Relaxed structures: V4Ni4SnSi3

In V4Ni4SnSi3, every Sn atom was replaced by Ga or Pb. Each began in the structure of V4Ni4SnSi3, and the atoms and the lattice relaxed within its symmetry.

V4Ni4GaSi3 (P-43m), held on the lattice of V4Ni4SnSi3, spin-polarized, relaxed in PBE (VASP):
{"group": "P-43m", "cell": {"a": 5.587}, "sites": [["Ga", "1a", 0, 0, 0], ["Ni", "4e", 0.2584, 0.2584, 0.7416], ["Si", "3c", 0, 0.5, 0.5], ["V", "1b", 0.5, 0.5, 0.5], ["V", "3d", 0, 0, 0.5]]}
